Crystal record: Cs2AuBiI6 (P4/mmm)

This crystal was derived from Cs2AuBiBr6 (P4/mmm; itself made from CsPbBr3 by substitution) by replacing Br by I.

Method
Structure relaxed by PBEsol in the program GPAW. Relaxed separately: the machine-learned potential MACE-MPA-0.

Computing times, on virtual CPUs of a shared server
Method | k-points | One run
PBEsol (GPAW) | 6×6×3 | 3.8 min on 2 CPUs
SCAN (VASP) | 6×6×3 | not given
MACE-MPA-0 | n/a | under 1 s on 1 CPU
One run is the wall time to compute the 10-atom cell from scratch, at fixed geometry with those k-points, plus any analysis of its bands, orbitals and charges, which differs between methods.

A machine-learned potential finds that this structure, once disturbed, distorts and gains at least 70 meV per atom. The density of states is a broadened average over interpolated bands, and can be 20% or more from the value at the Fermi level itself. The orbitals' densities at the program's own Fermi level add up to more than the PBEsol density of states. Two such values in three are over 10% too low, and some by half. The formation energy's elemental references include the I2 molecule.

Properties
Property | PBEsol | MACE-MPA-0
Formation energy (eV/atom) | −0.955 | −0.936
Volume per atom (Å³) | 42.92 | 47.25
Bulk modulus (GPa) | n/a | 15
Density of states at E_F (states/eV per atom) | 0.20 | n/a

It has no band gap in PBEsol, and the states at the Fermi level are mainly I p, Au d and Bi p. With 7×7×4 k-points in place of 6×6×3, PBEsol gives a density of states at E_F of 0.29 states/eV per atom.

Stability
At 0 K, local-orbital PBE in the program CP2K finds no imaginary vibration at the zone centre, though MACE-MPA-0 finds it unstable, with imaginary vibration in a supercell of 40 atoms (down to 100i cm⁻¹).

Structure
The crystal is tetragonal (P4/mmm). Its primitive cell in extended XYZ format, in Å:
10
Lattice="5.982 0 0 0 5.982 0 0 0 11.9947" pbc="T T T"
I 2.991 0 0
I 0 2.991 0
I 2.991 2.991 9.069
I 2.991 0 5.997
I 0 2.991 5.997
I 2.991 2.991 2.926
Cs 0 0 9.401
Cs 0 0 2.594
Au 2.991 2.991 0
Bi 2.991 2.991 5.997